Relaxed structures: TaW3SSe7

In TaW3SSe7, every Ta atom was replaced by Nb, Mo or Re. Each began in the structure of TaW3SSe7, and the atoms and the lattice relaxed within its symmetry.

NbW3SSe7 (P3m1), relaxed in r2SCAN+D3(BJ) (VASP):
{"group": "P3m1", "cell": {"a": 3.319, "c": 25.81}, "sites": [["Nb", "1c", "2/3", "1/3", 0.6242], ["S", "1a", 0, 0, 0.1875], ["Se", "1a", 0, 0, 0.0647], ["Se", "1a", 0, 0, 0.558], ["Se", "1a", 0, 0, 0.6905], ["Se", "1c", "2/3", "1/3", 0.308], ["Se", "1c", "2/3", "1/3", 0.4364], ["Se", "1c", "2/3", "1/3", 0.8121], ["Se", "1c", "2/3", "1/3", 0.9406], ["W", "1a", 0, 0, 0.3722], ["W", "1a", 0, 0, 0.8764], ["W", "1c", "2/3", "1/3", 0.1295]]}

MoW3SSe7 (P3m1), relaxed in r2SCAN+D3(BJ) (VASP):
{"group": "P3m1", "cell": {"a": 3.283, "c": 25.947}, "sites": [["Mo", "1c", "2/3", "1/3", 0.6243], ["S", "1a", 0, 0, 0.1875], ["Se", "1a", 0, 0, 0.0644], ["Se", "1a", 0, 0, 0.5601], ["Se", "1a", 0, 0, 0.6884], ["Se", "1c", "2/3", "1/3", 0.3081], ["Se", "1c", "2/3", "1/3", 0.437], ["Se", "1c", "2/3", "1/3", 0.8117], ["Se", "1c", "2/3", "1/3", 0.9406], ["W", "1a", 0, 0, 0.3725], ["W", "1a", 0, 0, 0.8761], ["W", "1c", "2/3", "1/3", 0.1292]]}

MoW3SSe7 (P3m1), relaxed in rev-vdW-DF2 (VASP):
{"group": "P3m1", "cell": {"a": 3.285, "c": 25.981}, "sites": [["Mo", "1c", "2/3", "1/3", 0.6243], ["S", "1a", 0, 0, 0.1881], ["Se", "1a", 0, 0, 0.0637], ["Se", "1a", 0, 0, 0.5595], ["Se", "1a", 0, 0, 0.6891], ["Se", "1c", "2/3", "1/3", 0.3073], ["Se", "1c", "2/3", "1/3", 0.4377], ["Se", "1c", "2/3", "1/3", 0.811], ["Se", "1c", "2/3", "1/3", 0.9414], ["W", "1a", 0, 0, 0.3725], ["W", "1a", 0, 0, 0.8762], ["W", "1c", "2/3", "1/3", 0.1293]]}
